K2MnI2Cl4 (I4/mmm)

K2MnI2Cl4 was derived from K2MnCl6 (Fm-3m) by replacing 33.3% of the Cl by I in an ordered pattern.

How was it computed?
The geometry is from r2SCAN (our DFT code, 500 eV cutoff) under symmetry constraints. Single-point runs followed with G0W0@HSE06 (VASP).

Computing times, on virtual CPUs of a shared Intel Xeon server
Method | k-points | One run
r2SCAN (our DFT code) | 6×6×6 | 2.1 min on 2 CPUs
HSE06 (our DFT code) | 6×6×6 | 2.3 min on 16 CPUs
G0W0@HSE06 (VASP) | 3×3×3 | not given
evGW@r2SCAN (VASP) | 2×2×2 | not given
PBEsol+DMFT (w2dynamics) | 6×6×6 | not given
One run is the wall time to compute the 9-atom cell from scratch, at fixed geometry with those k-points, plus any analysis of its bands, orbitals and charges, which differs between methods. DMFT's k-points and times are for primitive cells, which can have fewer atoms, and one run covers its bands and all the iterations of its loop.

A machine-learned potential finds that this structure, once disturbed, distorts and gains at least 12 meV per atom. The G0W0@HSE06 k-mesh misses a band edge, which was reached by a step of 0.41 eV along the r2SCAN bands. Spin-orbit coupling is left out of the properties listed below, though the crystal holds I. The formation energy's elemental references include the I2 molecule and antiferromagnetic fcc Mn. Bulk K2MnI2Cl4 was computed with parallel spins. At its relaxed geometry under PBEsol, one antiparallel start ends within 15 meV per magnetic atom, so the true order is left open.

Where are the atoms?
The crystal is tetragonal (I4/mmm). Its primitive cell in POSCAR format:
K2MnI2Cl4
1.0
0 5.1236 5.1838
5.1838 0 5.1838
5.1838 5.1236 0
Cl I K Mn
4 2 2 1
Direct
0.7807 0.2193 0.2193
0.2193 0.7807 0.7807
0.2193 0.2193 0.7807
0.7807 0.7807 0.2193
0.2653 0.7347 0.2653
0.7347 0.2653 0.7347
0.25 0.25 0.25
0.75 0.75 0.75
0 0 0

What does the calculation predict?
Property | Method and value
Band gap (eV) | r2SCAN gives 0.26, G0W0@HSE06 gives 1.62
Formation energy (eV/atom) | r2SCAN gives −1.508
Spin moment per atom (μB) | r2SCAN gives 0.33
Volume per atom (Å³) | r2SCAN gives 30.60

The r2SCAN gap is so narrow that the bands may be crossed or inverted. evGW@r2SCAN tends to overestimate gaps. The self-consistent evGW@r2SCAN in the program VASP gives a band gap of 2.24 eV. Dynamical mean-field theory (PBEsol+DMFT in w2dynamics; U = 6.8 eV and J = 0.76 eV on Mn d; a static U of 4 eV on Cl p and 3 eV on I p) describes the paramagnet at 600 K. Such results depend on U and J, and a gap is typically 0.6 eV off. The paramagnet is an insulator, whose states are 2% Mn d just below the gap and 33% just above. It has a gap of about 0.7 eV and unscreened d moments of up to 3.4 μB.

What is known of its stability?
At 0 K, the machine-learned potential PET-OMat-S finds it unstable, with imaginary vibration at the zone centre (down to 36i cm⁻¹).